Relaxed structures: InGa6AlN8

One point defect at a time was put into InGa6AlN8: N vacancy (next to 1 Al and 3 Ga); N interstitial; In interstitial. The perfect cell has 32 atoms. Its lattice was held, and the atoms relaxed.

InGa6AlN8 (F-43m), relaxed in r2SCAN (VASP):
{"group": "F-43m", "cell": {"a": 9.11}, "sites": [["Al", "4b", 0, 0, 0.5], ["Ga", "24g", 0.0006, 0.25, 0.75], ["In", "4a", 0, 0, 0], ["N", "16e", 0.1223, 0.1223, 0.3777], ["N", "16e", 0.1323, 0.1323, 0.8677]]}

A neutral N vacancy (next to 1 Al and 3 Ga) in InGa6AlN8 (F-43m), 32-atom cell, spin-polarized, relaxed in r2SCAN (VASP):
31
Lattice="4.555 0 4.555 4.555 0 -4.555 0 9.11 0" pbc="T T T"
Al 4.463 4.47 -4.463
N 3.356 1.202 -3.356
N 5.667 3.438 -3.435
N 3.445 5.689 -3.445
Ga 2.28 0.006 -2.28
Ga 4.537 2.269 -2.267
Ga 6.828 4.572 -2.273
Ga 4.576 6.844 -2.28
Ga 2.228 4.625 -2.228
N 1.206 1.207 -1.206
N 3.334 3.366 -1.213
N 5.757 5.762 -1.202
N 5.674 1.117 -1.119
N 7.99 3.438 -1.112
N 3.456 8.009 -1.125
Al 4.558 0.006 -0.003
Ga 2.279 2.28 -0.012
Ga 6.822 2.269 0.018
In 4.554 4.554 0.001
Ga 2.299 6.8 -0.023
Ga 6.835 6.844 -0.02
In 0.007 9.102 -0.007
N 3.447 1.124 1.108
N 5.68 8.009 1.099
N 5.768 3.366 1.221
N 3.346 5.748 1.209
N 1.224 7.894 1.184
Ga 4.567 2.28 2.276
Ga 4.578 6.8 2.256
Ga 2.293 9.102 2.262
N 3.371 7.894 3.331

A neutral N vacancy (next to 1 Al and 3 Ga) in InGa6AlN8 (F-43m), 32-atom cell, spin-polarized, relaxed in PBEsol (VASP):
31
Lattice="4.5467 0 4.5467 4.5467 0 -4.5467 0 9.0935 0" pbc="T T T"
Al 4.477 4.484 -4.477
N 5.662 3.431 -3.429
N 3.436 5.682 -3.436
N 3.347 1.202 -3.347
Ga 2.275 0.004 -2.275
Ga 4.531 2.269 -2.266
Ga 6.816 4.559 -2.269
Ga 4.565 6.828 -2.274
Ga 2.233 4.605 -2.233
N 1.205 1.204 -1.205
N 3.329 3.358 -1.21
N 5.748 5.75 -1.201
N 5.666 1.119 -1.119
N 7.975 3.431 -1.115
N 3.442 7.986 -1.125
Al 4.548 0.004 -0.002
Ga 2.274 2.275 -0.01
Ga 6.813 2.269 0.016
In 4.545 4.546 0.001
Ga 2.288 6.79 -0.019
Ga 6.821 6.828 -0.018
In 0.005 9.087 -0.005
N 3.437 1.125 1.11
N 5.671 7.986 1.105
N 5.756 3.358 1.218
N 3.339 5.738 1.208
N 1.218 7.881 1.187
Ga 4.557 2.275 2.273
Ga 4.566 6.79 2.259
Ga 2.287 9.089 2.259
N 3.36 7.881 3.328

A neutral N interstitial in InGa6AlN8 (F-43m), 32-atom cell, spin-polarized, relaxed in r2SCAN (VASP):
33
Lattice="4.555 0 4.555 4.555 0 -4.555 0 9.11 0" pbc="T T T"
Al 4.556 4.566 -4.543
In 4.541 9.1 -4.528
N 5.665 3.457 -3.438
N 3.432 5.655 -3.419
N 3.338 1.217 -3.325
Ga 4.461 2.423 -2.298
Ga 6.831 4.566 -2.263
Ga 4.557 6.828 -2.263
Ga 2.257 4.585 -2.243
Ga 2.258 9.097 -2.245
N 5.799 0.304 -1.231
N 1.192 1.196 -1.179
N 3.281 3.399 -1.164
N 5.755 5.757 -1.187
N 8.006 3.457 -1.097
N 1.11 5.624 -1.096
N 3.393 7.955 -1.1
N 5.404 1.564 -0.836
Ga 2.268 2.258 0.02
In 4.554 4.545 0.014
Ga 2.268 6.754 -0.031
Ga 6.832 6.828 0.011
Al 4.526 9.036 0.042
Ga 6.866 2.423 0.107
N 3.431 1.08 1.137
N 1.193 7.798 1.128
N 3.353 5.744 1.216
N 5.669 7.955 1.175
N 5.732 3.399 1.287
Ga 2.473 8.838 2.096
Ga 4.549 2.258 2.301
Ga 4.599 6.754 2.3
N 3.441 7.798 3.376

A neutral N interstitial in InGa6AlN8 (F-43m), 32-atom cell, spin-polarized, relaxed in PBEsol (VASP):
33
Lattice="4.5467 0 4.5467 4.5467 0 -4.5467 0 9.0935 0" pbc="T T T"
In 4.521 9.071 -4.508
N 3.421 5.618 -3.408
N 3.33 1.217 -3.317
Ga 4.438 2.475 -2.365
Ga 6.826 4.539 -2.266
Ga 4.533 6.773 -2.257
Ga 2.235 4.579 -2.222
Ga 2.262 9.063 -2.249
N 1.19 1.161 -1.177
N 3.267 3.381 -1.167
N 5.743 5.715 -1.183
N 5.669 0.461 -1.109
N 5.679 1.81 -1.119
N 1.107 5.64 -1.094
N 3.366 7.877 -1.105
Ga 2.263 2.236 0.011
In 4.537 4.513 0.023
Al 0.018 4.575 -0.005
Ga 2.246 6.735 -0.003
Ga 6.817 6.773 0.027
Ga 6.925 2.475 0.122
Al 4.471 8.865 0.089
N 3.431 1.04 1.129
N 1.131 3.478 1.065
N 3.343 5.728 1.217
N 1.173 7.784 1.16
N 5.665 7.877 1.194
N 5.727 3.381 1.293
Ga 2.358 8.847 2.202
Ga 4.549 2.236 2.297
Ga 4.563 6.735 2.314
N 3.495 3.478 3.429
N 3.399 7.784 3.387

A neutral In interstitial in InGa6AlN8 (F-43m), 32-atom cell, relaxed in r2SCAN (VASP):
33
Lattice="4.555 0 4.555 4.555 0 -4.555 0 9.11 0" pbc="T T T"
In 4.541 9.032 -4.541
N 3.444 5.487 -3.444
N 3.332 1.111 -3.332
Ga 4.229 6.999 -2.37
Ga 4.539 2.158 -2.29
Ga 2.296 4.382 -2.296
Ga 2.233 0.043 -2.233
In 6.784 4.105 -2.229
Ga 6.694 6.515 -2.139
N 1.177 1.131 -1.177
N 3.407 3.284 -1.199
N 5.69 0.992 -1.135
N 1.134 5.526 -1.134
N 3.263 8.071 -1.087
N 5.372 6.576 -0.817
In 4.772 4.593 -0.217
Ga 2.303 6.74 -0.158
Ga 2.335 2.16 -0.075
Ga 6.845 2.158 0.016
Al 0.016 4.376 -0.016
Al 4.588 8.933 -0.033
Ga 6.925 6.999 0.326
N 1.04 3.123 0.938
N 3.507 1.048 1.048
N 5.754 3.284 1.148
N 3.433 5.736 1.122
N 1.292 7.802 1.184
N 5.642 8.071 1.292
Ga 2.342 0.063 2.213
Ga 4.63 2.16 2.22
Ga 4.713 6.74 2.252
N 3.371 7.802 3.263
N 3.617 3.123 3.515

A neutral In interstitial in InGa6AlN8 (F-43m), 32-atom cell, relaxed in PBEsol (VASP):
33
Lattice="4.5467 0 4.5467 4.5467 0 -4.5467 0 9.0935 0" pbc="T T T"
N 3.43 5.524 -3.43
N 3.336 1.099 -3.336
Ga 4.531 2.156 -2.288
Ga 2.285 4.388 -2.285
Ga 4.243 6.957 -2.333
Ga 2.236 0.052 -2.236
In 6.762 4.084 -2.215
Ga 6.695 6.484 -2.148
N 1.184 1.135 -1.184
N 3.388 3.275 -1.206
N 5.676 0.999 -1.129
N 1.133 5.532 -1.133
N 3.266 8.056 -1.106
N 5.36 6.517 -0.813
In 4.759 4.55 -0.212
Ga 2.302 6.733 -0.163
Ga 2.327 2.161 -0.073
Ga 6.834 2.156 0.016
Al 0.015 4.391 -0.015
Al 4.577 8.929 -0.03
In 0.002 9.028 -0.002
Ga 6.88 6.957 0.304
N 1.03 3.119 0.931
N 3.492 1.045 1.055
N 3.446 5.739 1.101
N 5.753 3.275 1.159
N 1.267 7.786 1.189
N 5.652 8.056 1.281
Ga 2.326 0.062 2.221
Ga 4.619 2.161 2.22
Ga 4.709 6.733 2.245
N 3.358 7.786 3.28
N 3.616 3.119 3.516
